Crystal record: FeRuPtAu5 (Pmm2)

FeRuPtAu5 was derived from FeCoPtNi5 (Pmm2; itself made from Ni3Fe by substitution) by replacing Ni by Au, then replacing Co by Mn, then replacing Mn by Ru.

The DFT code relaxed the cell in r2SCAN, with the DFT code's soft PAW datasets, plane waves to 500 eV, Gaussian smearing of 0.1 eV. A copy was also relaxed with the hybrid HSE06, PBEsol and the machine-learned potential SevenNet-0.

Computing times, on virtual CPUs of a shared AMD EPYC server
Method | k-points | One run
r2SCAN | 9×10×5 | 3.2 min on 2 CPUs
PBEsol | 9×10×5 | 3.1 min on 1 CPU
HSE06 | 7×8×4 | 1.8 min on 12 CPUs
SevenNet-0 | n/a | under 1 s on 1 CPU
PBEsol+DMFT (w2dynamics) | 10×8×4 | not given
One run is the wall time to compute the 8-atom cell from scratch, at fixed geometry with those k-points, plus any analysis of its bands, orbitals and charges, which differs between methods. DMFT's k-points and times are for primitive cells, which can have fewer atoms, and one run covers its bands and all the iterations of its loop.

r2SCAN tends to overstate a metal's moments. HSE06 tends to make a metal's bands too wide and its moments too large, so a GGA is often nearer to measurement. The density of states is a broadened average over interpolated bands, and can be 20% or more from the value at the Fermi level itself. Bulk FeRuPtAu5 was computed with parallel spins. At its relaxed geometry under PBEsol, the lower of two antiparallel starts ends within 15 meV per magnetic atom, so the true order is left open. That test may not hold for r2SCAN, which finds much larger moments.

Orthorhombic, Pmm2 (No. 25), with a = 3.934 Å, b = 4.111 Å, c = 8.052 Å
Fe 1a (0, 0, 0.478)
Ru 1c (1/2, 0, 0.263)
Au 1d (1/2, 1/2, 0.006), 1b (0, 1/2, 0.255), 1d (1/2, 1/2, 0.498), 1c (1/2, 0, 0.741), 1b (0, 1/2, 0.750)
Pt 1a (0, 0, 0.009)

Property | r2SCAN | HSE06 | PBEsol | SevenNet-0
Formation energy (eV/atom) | 0.150 | 0.087 | 0.193 | 0.199
Spin moment per atom (μB) | 0.68 | 0.75 | 0.53 | n/a
Volume per atom (Å³) | 16.28 | 16.48 | 15.74 | 16.74
Bulk modulus (GPa) | 172 | n/a | 195 | 135
Density of states at E_F (states/eV per atom) | 0.53 | 0.32 | 0.71 | n/a
Shear modulus (GPa) | 34 | n/a | 42 | 25
Debye temperature from elasticity (K) | 187 | n/a | 207 | 161

It has no band gap in r2SCAN. It has none in HSE06 either. Dynamical mean-field theory (PBEsol+DMFT in w2dynamics; U = 6.6 eV and J = 0.82 eV on Fe d; U = 4.7 eV and J = 0.62 eV on Ru d) describes the paramagnet at 600 K. Such results depend on U and J. The paramagnet is a bad metal, in which d electrons of Fe scatter too strongly to form quasiparticles, so it has no mass enhancement. It has unscreened d moments of up to 2.7 μB.

At 0 K, PBEsol finds no imaginary vibration at the zone centre. In r2SCAN it is unstable against its elements.